Relaxed structures: CuAuF5

In CuAuF5, one Cu atom in 4 was replaced by Li or Cr. All runs used one cell of 28 atoms, in which the atoms and the lattice relaxed.

CuAuF5 (C2/c), spin-polarized, relaxed in rVV10:
{"group": "C2/c", "cell": {"a": 6.954, "b": 8.006, "c": 6.94, "beta": 92.85}, "sites": [["Au", "4e", 0, 0.3808, 0.25], ["Cu", "4a", 0, 0, 0], ["F", "4e", 0, 0.1034, 0.75], ["F", "8f", 0.1274, 0.1929, 0.3951], ["F", "8f", 0.1525, 0.447, 0.8933]]}

Li substituting for Cu in CuAuF5 (C2/c), 1 in 4, spin-polarized, relaxed in rVV10:
{"group": "P-1", "cell": {"a": 7.027, "b": 8.028, "c": 8.313, "alpha": 115.47, "beta": 107.83, "gamma": 97.57}, "sites": [["Au", "2i", 0.1363, 0.5066, 0.7514], ["Au", "2i", 0.3649, 0.0058, 0.2505], ["Cu", "1b", 0, 0, 0.5], ["Cu", "2i", 0.2585, 0.2541, 0.9981], ["F", "2i", 0.0584, 0.7384, 0.8817], ["F", "2i", 0.0873, 0.3957, 0.916], ["F", "2i", 0.1014, 0.0276, 0.7551], ["F", "2i", 0.1923, 0.2563, 0.6181], ["F", "2i", 0.2098, 0.6075, 0.5935], ["F", "2i", 0.2841, 0.9136, 0.4132], ["F", "2i", 0.2982, 0.2469, 0.3656], ["F", "2i", 0.4137, 0.1022, 0.0766], ["F", "2i", 0.4164, 0.4716, 0.23], ["F", "2i", 0.452, 0.7744, 0.1338], ["Li", "1h", 0.5, 0.5, 0.5]]}

Cr substituting for Cu in CuAuF5 (C2/c), 1 in 4, spin-polarized, relaxed in rVV10:
{"group": "P-1", "cell": {"a": 6.52, "b": 8.214, "c": 8.64, "alpha": 118.15, "beta": 107.31, "gamma": 93.31}, "sites": [["Au", "2i", 0.1403, 0.5029, 0.7452], ["Au", "2i", 0.3763, 0.988, 0.2438], ["Cr", "1h", 0.5, 0.5, 0.5], ["Cu", "1b", 0, 0, 0.5], ["Cu", "2i", 0.2314, 0.2446, 0.9999], ["F", "2i", 0.0432, 0.7443, 0.8822], ["F", "2i", 0.099, 0.4008, 0.911], ["F", "2i", 0.1006, 0.0199, 0.7472], ["F", "2i", 0.1979, 0.2402, 0.6151], ["F", "2i", 0.2477, 0.5824, 0.5683], ["F", "2i", 0.2988, 0.8844, 0.3906], ["F", "2i", 0.3271, 0.2488, 0.3928], ["F", "2i", 0.3777, 0.475, 0.2566], ["F", "2i", 0.4154, 0.1051, 0.0947], ["F", "2i", 0.4563, 0.7493, 0.0961]]}

Cr substituting for Cu in CuAuF5 (C2/c), 1 in 4, spin-polarized, relaxed in r2SCAN+rVV10:
{"group": "P-1", "cell": {"a": 6.366, "b": 8.091, "c": 8.513, "alpha": 118.3, "beta": 107.2, "gamma": 93.17}, "sites": [["Au", "2i", 0.1411, 0.5028, 0.7457], ["Au", "2i", 0.3763, 0.9894, 0.2432], ["Cr", "1h", 0.5, 0.5, 0.5], ["Cu", "1b", 0, 0, 0.5], ["Cu", "2i", 0.231, 0.2449, 0.0002], ["F", "2i", 0.0414, 0.7445, 0.8865], ["F", "2i", 0.0996, 0.4003, 0.9102], ["F", "2i", 0.101, 0.0223, 0.7497], ["F", "2i", 0.1987, 0.2385, 0.6154], ["F", "2i", 0.2446, 0.5836, 0.5697], ["F", "2i", 0.3003, 0.885, 0.3879], ["F", "2i", 0.3237, 0.2469, 0.3903], ["F", "2i", 0.3773, 0.4731, 0.254], ["F", "2i", 0.4176, 0.1072, 0.0971], ["F", "2i", 0.4563, 0.7517, 0.0963]]}
